Relaxed structures: TaPd5Al4

Films of TaPd5Al4 with (110) faces were cut to different thicknesses. Each has the bulk's composition, and bare surfaces. The in-plane lattice was held at the bulk's, and all atoms relaxed.

TaPd5Al4 (P4/mmm), relaxed in PBEsol:
{"group": "P4/mmm", "cell": {"a": 2.956, "c": 16.493}, "sites": [["Al", "2g", 0, 0, 0.2101], ["Al", "2g", 0, 0, 0.4035], ["Pd", "1d", 0.5, 0.5, 0.5], ["Pd", "2h", 0.5, 0.5, 0.1168], ["Pd", "2h", 0.5, 0.5, 0.3068], ["Ta", "1a", 0, 0, 0]]}

The (110) surface of TaPd5Al4 (P4/mmm), 4.2 Å film, relaxed in r2SCAN:
20
Lattice="16.5245 0 0 0 4.1984 0 0 0 15.0899" pbc="T T F"
Pd 5.24 0 6.49
Pd 8.262 0 6.473
Pd 11.284 0 6.49
Al 3.663 2.099 6.496
Al 6.749 2.099 6.474
Al 9.775 2.099 6.474
Al 12.862 2.099 6.496
Pd 2.123 0 6.628
Pd 14.402 0 6.628
Ta 0 2.099 6.786
Ta 0 0 8.304
Pd 2.123 2.099 8.462
Pd 14.402 2.099 8.462
Al 3.663 0 8.594
Al 6.749 0 8.616
Al 9.775 0 8.616
Al 12.862 0 8.594
Pd 5.24 2.099 8.6
Pd 8.262 2.099 8.616
Pd 11.284 2.099 8.6

The (110) surface of TaPd5Al4 (P4/mmm), 4.2 Å film, relaxed in PBEsol:
20
Lattice="16.4929 0 0 0 4.1798 0 0 0 15.0899" pbc="T T F"
Pd 5.22 0 6.508
Pd 8.246 0 6.494
Pd 11.273 0 6.508
Al 3.637 2.09 6.476
Al 6.729 2.09 6.453
Al 9.764 2.09 6.453
Al 12.856 2.09 6.476
Pd 2.098 0 6.637
Pd 14.394 0 6.637
Ta 0 2.09 6.777
Ta 0 0 8.313
Pd 2.098 2.09 8.453
Pd 14.394 2.09 8.453
Al 3.637 0 8.614
Al 6.729 0 8.637
Al 9.764 0 8.637
Al 12.856 0 8.614
Pd 5.22 2.09 8.582
Pd 8.246 2.09 8.596
Pd 11.273 2.09 8.582

The (110) surface of TaPd5Al4 (P4/mmm), 6.3 Å film, relaxed in r2SCAN:
30
Lattice="16.5245 0 0 0 4.1984 0 0 0 17.1798" pbc="T T F"
Al 3.57 2.099 6.37
Al 6.703 2.099 6.386
Al 9.822 2.099 6.386
Al 12.955 2.099 6.37
Pd 5.2 0 6.534
Pd 8.262 0 6.545
Pd 11.325 0 6.534
Pd 2.104 0 6.648
Pd 14.421 0 6.648
Ta 0 2.099 6.914
Ta 0 0 8.59
Al 3.631 0 8.59
Al 6.705 0 8.59
Al 9.819 0 8.59
Al 12.894 0 8.59
Pd 2.095 2.099 8.59
Pd 5.122 2.099 8.59
Pd 8.262 2.099 8.59
Pd 11.403 2.099 8.59
Pd 14.43 2.099 8.59
Ta 0 2.099 10.266
Pd 2.104 0 10.531
Pd 14.421 0 10.531
Pd 5.2 0 10.645
Pd 8.262 0 10.635
Pd 11.325 0 10.645
Al 3.57 2.099 10.81
Al 6.703 2.099 10.793
Al 9.822 2.099 10.793
Al 12.955 2.099 10.81

The (110) surface of TaPd5Al4 (P4/mmm), 6.3 Å film, relaxed in PBEsol:
30
Lattice="16.4929 0 0 0 4.1798 0 0 0 17.1798" pbc="T T F"
Al 3.546 2.09 6.367
Al 6.686 2.09 6.385
Al 9.807 2.09 6.385
Al 12.947 2.09 6.367
Pd 5.177 0 6.546
Pd 11.316 0 6.546
Pd 8.246 0 6.558
Pd 2.077 0 6.66
Pd 14.416 0 6.66
Ta 0 2.09 6.907
Ta 0 0 8.59
Al 3.613 0 8.59
Al 6.688 0 8.59
Al 9.805 0 8.59
Al 12.88 0 8.59
Pd 2.075 2.09 8.59
Pd 5.102 2.09 8.59
Pd 8.246 2.09 8.59
Pd 11.39 2.09 8.59
Pd 14.418 2.09 8.59
Ta 0 2.09 10.273
Pd 2.077 0 10.52
Pd 14.416 0 10.52
Pd 5.177 0 10.634
Pd 8.246 0 10.622
Pd 11.316 0 10.634
Al 3.546 2.09 10.813
Al 6.686 2.09 10.795
Al 9.807 2.09 10.795
Al 12.947 2.09 10.813

The (110) surface of TaPd5Al4 (P4/mmm), 8.4 Å film, relaxed in r2SCAN:
40
Lattice="16.5245 0 0 0 4.1984 0 0 0 19.2697" pbc="T T F"
Al 3.51 2.099 6.398
Al 6.695 2.099 6.387
Al 9.829 2.099 6.387
Al 13.015 2.099 6.398
Pd 5.134 0 6.505
Pd 8.262 0 6.509
Pd 11.39 0 6.505
Pd 1.973 0 6.668
Pd 14.552 0 6.668
Ta 0 2.099 6.896
Al 3.588 0 8.521
Al 6.698 0 8.507
Al 9.826 0 8.507
Al 12.937 0 8.521
Pd 2.062 2.099 8.625
Pd 5.132 2.099 8.626
Pd 8.262 2.099 8.629
Pd 11.392 2.099 8.626
Pd 14.462 2.099 8.625
Ta 0 0 8.693
Pd 2.062 0 10.644
Pd 5.132 0 10.644
Pd 8.262 0 10.641
Pd 11.392 0 10.644
Pd 14.462 0 10.644
Ta 0 2.099 10.577
Al 3.588 2.099 10.749
Al 12.937 2.099 10.749
Al 6.698 2.099 10.763
Al 9.826 2.099 10.763
Ta 0 0 12.374
Pd 1.973 2.099 12.602
Pd 14.552 2.099 12.602
Pd 5.134 2.099 12.765
Pd 8.262 2.099 12.761
Pd 11.39 2.099 12.765
Al 3.51 0 12.872
Al 6.695 0 12.882
Al 9.829 0 12.882
Al 13.015 0 12.872

The (110) surface of TaPd5Al4 (P4/mmm), 8.4 Å film, relaxed in PBEsol:
40
Lattice="16.4929 0 0 0 4.1798 0 0 0 19.2697" pbc="T T F"
Al 3.484 2.09 6.389
Al 6.675 2.09 6.39
Al 9.817 2.09 6.39
Al 13.009 2.09 6.389
Pd 5.114 0 6.527
Pd 8.246 0 6.538
Pd 11.379 0 6.527
Pd 1.954 0 6.68
Pd 14.539 0 6.68
Ta 0 2.09 6.892
Al 3.565 0 8.532
Al 6.677 0 8.522
Al 9.815 0 8.522
Al 12.928 0 8.532
Pd 2.038 2.09 8.627
Pd 5.108 2.09 8.626
Pd 8.246 2.09 8.631
Pd 11.385 2.09 8.626
Pd 14.455 2.09 8.627
Ta 0 0 8.694
Pd 2.038 0 10.642
Pd 5.108 0 10.644
Pd 8.246 0 10.638
Pd 11.385 0 10.644
Pd 14.455 0 10.642
Ta 0 2.09 10.576
Al 3.565 2.09 10.738
Al 6.677 2.09 10.748
Al 9.815 2.09 10.748
Al 12.928 2.09 10.738
Ta 0 0 12.377
Pd 1.954 2.09 12.589
Pd 14.539 2.09 12.589
Pd 5.114 2.09 12.743
Pd 8.246 2.09 12.731
Pd 11.379 2.09 12.743
Al 3.484 0 12.881
Al 6.675 0 12.88
Al 9.817 0 12.88
Al 13.009 0 12.881
